Relaxed structures: Cd6S5Te

Biaxial strain was applied to Cd6S5Te in the (0001) plane. Positive strain is tensile. Indices refer to the conventional cell of the ordered crystal (P3m1). The atoms and the rest of the lattice relaxed, so that the only stress is the imposed one.

Cd6S5Te (P3m1), -0.75% biaxial strain in the (0001) plane, relaxed in PBEsol (VASP):
{"group": "P3m1", "cell": {"a": 4.162, "c": 20.794}, "sites": [["Cd", "1a", 0, 0, 0.5037], ["Cd", "1a", 0, 0, 0.9856], ["Cd", "1b", "1/3", "2/3", 0.3429], ["Cd", "1b", "1/3", "2/3", 0.6641], ["Cd", "1c", "2/3", "1/3", 0.1835], ["Cd", "1c", "2/3", "1/3", 0.8246], ["S", "1a", 0, 0, 0.6252], ["S", "1b", "1/3", "2/3", 0.4642], ["S", "1b", "1/3", "2/3", 0.7857], ["S", "1c", "2/3", "1/3", 0.3034], ["S", "1c", "2/3", "1/3", 0.9465], ["Te", "1a", 0, 0, 0.1207]]}

Cd6S5Te (P3m1), -1.5% biaxial strain in the (0001) plane, relaxed in PBEsol (VASP):
{"group": "P3m1", "cell": {"a": 4.131, "c": 20.936}, "sites": [["Cd", "1a", 0, 0, 0.5041], ["Cd", "1a", 0, 0, 0.9863], ["Cd", "1b", "1/3", "2/3", 0.3433], ["Cd", "1b", "1/3", "2/3", 0.6647], ["Cd", "1c", "2/3", "1/3", 0.1838], ["Cd", "1c", "2/3", "1/3", 0.8253], ["S", "1a", 0, 0, 0.6246], ["S", "1b", "1/3", "2/3", 0.4636], ["S", "1b", "1/3", "2/3", 0.7853], ["S", "1c", "2/3", "1/3", 0.3028], ["S", "1c", "2/3", "1/3", 0.9461], ["Te", "1a", 0, 0, 0.1202]]}

Cd6S5Te (P3m1), -2.25% biaxial strain in the (0001) plane, relaxed in PBEsol (VASP):
{"group": "P3m1", "cell": {"a": 4.099, "c": 21.076}, "sites": [["Cd", "1a", 0, 0, 0.5046], ["Cd", "1a", 0, 0, 0.9869], ["Cd", "1b", "1/3", "2/3", 0.3437], ["Cd", "1b", "1/3", "2/3", 0.6652], ["Cd", "1c", "2/3", "1/3", 0.1842], ["Cd", "1c", "2/3", "1/3", 0.8259], ["S", "1a", 0, 0, 0.6241], ["S", "1b", "1/3", "2/3", 0.4631], ["S", "1b", "1/3", "2/3", 0.7848], ["S", "1c", "2/3", "1/3", 0.3021], ["S", "1c", "2/3", "1/3", 0.9457], ["Te", "1a", 0, 0, 0.1197]]}

Cd6S5Te (P3m1), -2.25% biaxial strain in the (0001) plane, other dimensions held, relaxed in PBEsol (VASP):
{"group": "P3m1", "cell": {"a": 4.099, "c": 20.65}, "sites": [["Cd", "1a", 0, 0, 0.504], ["Cd", "1a", 0, 0, 0.9859], ["Cd", "1b", "1/3", "2/3", 0.3432], ["Cd", "1b", "1/3", "2/3", 0.6644], ["Cd", "1c", "2/3", "1/3", 0.1839], ["Cd", "1c", "2/3", "1/3", 0.8249], ["S", "1a", 0, 0, 0.6249], ["S", "1b", "1/3", "2/3", 0.464], ["S", "1b", "1/3", "2/3", 0.7855], ["S", "1c", "2/3", "1/3", 0.3033], ["S", "1c", "2/3", "1/3", 0.9461], ["Te", "1a", 0, 0, 0.1199]]}
